Relaxed structures: RhCo

The Co and Rh atoms of RhCo were arranged in different patterns on the sites that they share. All patterns used one cell of 8 atoms, and the atoms and the lattice relaxed.

RhCo (P3m1), P3m1 order with 38% unlike pairs, spin-polarized, relaxed in PBEsol (VASP):
{"group": "P3m1", "cell": {"a": 2.61, "c": 16.565}, "sites": [["Co", "1a", 0, 0, 0.0053], ["Co", "1a", 0, 0, 0.755], ["Co", "1b", "1/3", "2/3", 0.1189], ["Co", "1c", "2/3", "1/3", 0.3712], ["Rh", "1a", 0, 0, 0.2459], ["Rh", "1a", 0, 0, 0.4947], ["Rh", "1b", "1/3", "2/3", 0.6303], ["Rh", "1c", "2/3", "1/3", 0.8788]]}

RhCo (P-6m2), spin-polarized, relaxed in PBEsol (VASP):
{"group": "P-6m2", "cell": {"a": 2.609, "c": 16.544}, "sites": [["Co", "2g", 0, 0, 0.2594], ["Co", "2i", "2/3", "1/3", 0.3742], ["Rh", "1c", "1/3", "2/3", 0], ["Rh", "1d", "1/3", "2/3", 0.5], ["Rh", "2i", "2/3", "1/3", 0.1354]]}

RhCo (P3m1), P3m1 order with 12% unlike pairs, spin-polarized, relaxed in PBEsol (VASP):
{"group": "P3m1", "cell": {"a": 2.606, "c": 16.542}, "sites": [["Co", "1a", 0, 0, 0.0144], ["Co", "1a", 0, 0, 0.2461], ["Co", "1b", "1/3", "2/3", 0.1292], ["Co", "1c", "2/3", "1/3", 0.3609], ["Rh", "1a", 0, 0, 0.485], ["Rh", "1a", 0, 0, 0.7547], ["Rh", "1b", "1/3", "2/3", 0.6211], ["Rh", "1c", "2/3", "1/3", 0.8886]]}
